Crystal record: Hf3Ta2Ga3 (P63/mcm)

Hf3Ta2Ga3 was built from Hf3Nb2Ga3 (P63/mcm) by replacing Nb by Ta.

Method
VASP relaxed the cell in LDA, with PBE PAW potentials (Ga_d, Hf_pv, Ta_pv), a 450 eV cutoff, Gaussian smearing of 0.1 eV. A copy was also relaxed with the machine-learned potential PET-OMat-S.

Computing times, on virtual CPUs of a shared server
Method | k-points | One run
LDA (VASP) | 5×5×7 | 2.1 min on 4 CPUs
PET-OMat-S | n/a | under 1 s on 1 CPU
One run is the wall time to compute the 16-atom cell from scratch, at fixed geometry with those k-points, plus any analysis of its bands, orbitals and charges, which differs between methods.

The density of states is a broadened average over interpolated bands, and can be 20% or more from the value at the Fermi level itself.

Properties
Formation energy (eV/atom): LDA gives −0.478, PET-OMat-S gives −0.395
Volume per atom (Å³): LDA gives 17.46, PET-OMat-S gives 18.62
Bulk modulus (GPa): PET-OMat-S gives 140
Density of states within 0.4 eV of E_F (states/eV per atom): LDA gives 0.50

It has no band gap in LDA, and the states at the Fermi level are mainly Hf d and Ta d.

Stability
At 0 K, PET-OMat-S finds no imaginary vibration in a supercell of 32 atoms.

Structure
Hexagonal, P63/mcm (No. 193), with a = 7.762 Å, c = 5.354 Å
Ga 6g (0, 0.6038, 1/4)
Ta 4d (1/3, 2/3, 0)
Hf 6g (0, 0.2469, 1/4)